Magnetic moments of Zr6Fe7Zn16 (Fm-3m)

The starting structure is that of Zr6Cu7Zn16 (Fm-3m), with Cu replaced by Fe.

VASP relaxed the atoms and the lattice in PBE, with PBE PAW potentials (Fe_pv, Zn, Zr_sv), a 520 eV cutoff, Gaussian smearing of 0.1 eV and 4×4×4 k-points along the computed cell's own vectors. The spins are collinear and spin–orbit coupling is left out, so no moment has an orbital part. An atom's moment is the part within a sphere round it, so the atoms' moments needn't add up to the cell's. In a test, such moments on V to Ni lay typically 0.2 to 0.4 μB from measured ordered moments. In a test, a search of spin orders like the one below ended with antiparallel spins for three in four known antiferromagnets, and with parallel ones for seven in eight ferromagnets.

Computing times, on virtual CPUs of a shared server
Method | k-points | Work | Runs | Total CPU time
PBE (VASP) | 4×4×4 | 1 cell of 29 atoms, relaxed | 4 | 6.5 h
A total includes any relaxation, mostly from another method's geometry, and further runs for band edges, spin states, other properties or references, whose cells and meshes can differ.

The PBE formation energy is against the pure elements, each relaxed by the same method, and has no fitted corrections. In a test on known compounds, such values lay typically 0.05 eV per atom from measured enthalpies, and over 0.18 in one case of ten. It doesn't show whether the crystal is stable against other compounds.

The crystal is cubic (Fm-3m). Its 29-atom cell in JSON:
{"lattice_angstrom": [[0.0, 6.0673, 6.0673], [6.0673, 0.0, 6.0673], [6.0673, 6.0673, 0.0]], "species": ["Fe", "Fe", "Fe", "Fe", "Fe", "Fe", "Fe", "Zn", "Zn", "Zn", "Zn", "Zn", "Zn", "Zn", "Zn", "Zn", "Zn", "Zn", "Zn", "Zn", "Zn", "Zn", "Zn", "Zr", "Zr", "Zr", "Zr", "Zr", "Zr"], "fractional": [[0.0, 0.0, 0.0], [0.0, 0.0, 0.5], [0.5, 0.0, 0.5], [0.0, 0.5, 0.5], [0.5, 0.5, 0.0], [0.0, 0.5, 0.0], [0.5, 0.0, 0.0], [0.8784, 0.8784, 0.3647], [0.8784, 0.3647, 0.8784], [0.3647, 0.8784, 0.8784], [0.8784, 0.8784, 0.8784], [0.1216, 0.1216, 0.6353], [0.1216, 0.6353, 0.1216], [0.6353, 0.1216, 0.1216], [0.1216, 0.1216, 0.1216], [0.6644, 0.6644, 0.0069], [0.6644, 0.0069, 0.6644], [0.0069, 0.6644, 0.6644], [0.6644, 0.6644, 0.6644], [0.3356, 0.3356, 0.9931], [0.3356, 0.9931, 0.3356], [0.9931, 0.3356, 0.3356], [0.3356, 0.3356, 0.3356], [0.708, 0.708, 0.292], [0.292, 0.708, 0.292], [0.708, 0.292, 0.292], [0.292, 0.292, 0.708], [0.708, 0.292, 0.708], [0.292, 0.708, 0.708]]}

Spin moments in μB, in the same order of atoms:
PBE: 2.47 2.10 2.10 2.10 2.10 2.10 2.10 −0.03 −0.03 −0.03 −0.03 −0.03 −0.03 −0.03 −0.03 −0.02 −0.02 −0.02 −0.02 −0.02 −0.02 −0.02 −0.02 −0.18 −0.18 −0.18 −0.18 −0.18 −0.18

Property | Method and value
Net spin moment of the 29-atom cell | PBE gives 12.99 μB
Formation energy | PBE gives −0.096 eV/atom
Volume | PBE gives 15.40 Å³ per atom

In PBE the state given has parallel spins, and no gap or one of under 0.1 eV. Its spins started with sizes of 3 μB on Fe. The crystal was first relaxed from a start with parallel spins, and two other patterns of signs were then tried at that geometry. The first state is the one given. The nearest other had antiparallel spins that don't cancel, with a net moment of 9.83 μB for this cell, and lay 9 meV per atom of Fe above it. So small a difference leaves the true order open. The relaxation kept the symmetry of the atoms and their starting spins. Any distortions of under 0.02 Å were then averaged out.